Computed properties of YAlBN3 (P-3m1)

This crystal was derived from GaAlBN3 (P-3m1; itself made from BN by substitution) by replacing Ga by Y.

How was it computed?
Our DFT code relaxed the cell in rVV10, with our DFT code's soft PAW datasets, plane waves to 420 eV, Gaussian smearing of 0.1 eV.

Computing times, on virtual CPUs of a shared Intel Xeon (Granite Rapids) server
Method | k-points | One run
rVV10 (our DFT code) | 13×13×2 | 40 s on 1 CPU
r2SCAN+rVV10 (VASP) | 13×13×2 | not given
HSE06 (our DFT code) | 7×7×1 | 4.4 min on 1 CPU
One run is the wall time to compute the 12-atom cell from scratch, at fixed geometry with those k-points, plus any analysis of its bands, orbitals and charges, which differs between methods.

A machine-learned potential finds that this structure, once disturbed, distorts and gains at least 913 meV per atom. The density of states is a broadened average over interpolated bands, and can be 20% or more from the value at the Fermi level itself. The geometry comes from the rVV10 functional, which tends to make lattice constants too large, by up to about 3%.

Where are the atoms?
The crystal is trigonal (P-3m1). Its primitive cell in fractional coordinates:
a, b, c = 3.077, 3.077, 20.642 Å; α, β, γ = 90°, 90°, 120°
B 0 0 0.2504
B 0 0 0.7496
N 0.6667 0.3333 0.0601
N 0.3333 0.6667 0.2485
N 0.6667 0.3333 0.4108
N 0.3333 0.6667 0.5892
N 0.6667 0.3333 0.7515
N 0.3333 0.6667 0.9399
Al 0 0 0.5896
Al 0 0 0.4104
Y 0 0 0.1098
Y 0 0 0.8902

What does the calculation predict?
Property | rVV10
Formation energy (eV/atom) | −0.069
Volume per atom (Å³) | 14.10
Density of states within 0.4 eV of E_F (states/eV per atom) | 0.29

It has no band gap in rVV10, and the states at the Fermi level are mainly N p and B p.